Crystal record: Y5ScGa2O2 (Amm2)

This crystal was derived from Y3GaO (Cmcm) by replacing 16.7% of the Y by Sc in an ordered pattern.

We optimised the atoms and lattice with plane-wave r2SCAN in our DFT code, keeping the symmetry. We then ran the hybrid HSEsol+SOC (our DFT code) on the result. For comparison we relaxed it with PBEsol (our DFT code) and the machine-learned potential MACE-MPA-0.

Computing times, on virtual CPUs of a shared AMD EPYC server
Method | k-points | One run
r2SCAN (our DFT code) | 9×9×3 | 1.7 min on 1 CPU
PBEsol (our DFT code) | 9×9×3 | 75 s on 1 CPU
TASK (VASP) | 9×9×3 | not given
HSEsol+SOC (our DFT code) | 9×9×3 | 6.6 min on 16 CPUs
MACE-MPA-0 | n/a | under 1 s on 1 CPU
One run is the wall time to compute the 10-atom cell from scratch, at fixed geometry with those k-points, plus any analysis of its bands, orbitals and charges, which differs between methods.

HSEsol+SOC tends to make a metal's bands too wide and its moments too large, so a GGA is often nearer to measurement. HSEsol is HSE06's screened hybrid on PBEsol in place of PBE. The density of states is a broadened average over interpolated bands, and can be 20% or more from the value at the Fermi level itself.

The crystal is orthorhombic, Amm2 (No. 38), with a = 9.198 Å, b = 3.615 Å, c = 12.286 Å. Its sites are O 4c (0.260, 0, 0.0020); Ga 2b (1/2, 0, 0.7340), 2a (0, 0, 0.2563); Sc 2b (1/2, 0, 0.0540); Y 2a (0, 0, 0.9462), 4c (0.308, 0, 0.3749), 4c (0.203, 0, 0.6278).

At 0 K, PBEsol finds no imaginary vibration at the zone centre. Its r2SCAN energy of mixing from Y3GaO and Sc3GaO in the Cmcm structure is +9 meV/atom.

Property | r2SCAN | HSEsol+SOC | PBEsol | MACE-MPA-0
Formation energy (eV/atom) | −1.602 | n/a | −1.527 | −1.507
Volume per atom (Å³) | 20.43 | n/a | 19.70 | 20.49
Bulk modulus (GPa) | 85 | n/a | 87 | 74
Density of states within 0.4 eV of E_F (states/eV per atom) | 0.66 | 0.54 | 0.72 | n/a
Shear modulus (GPa) | 53 | n/a | 53 | 44
Debye temperature from elasticity (K) | 380 | n/a | 377 | 348

It has no band gap in r2SCAN, and the states at the Fermi level are mainly Y d. It has none in HSEsol+SOC either.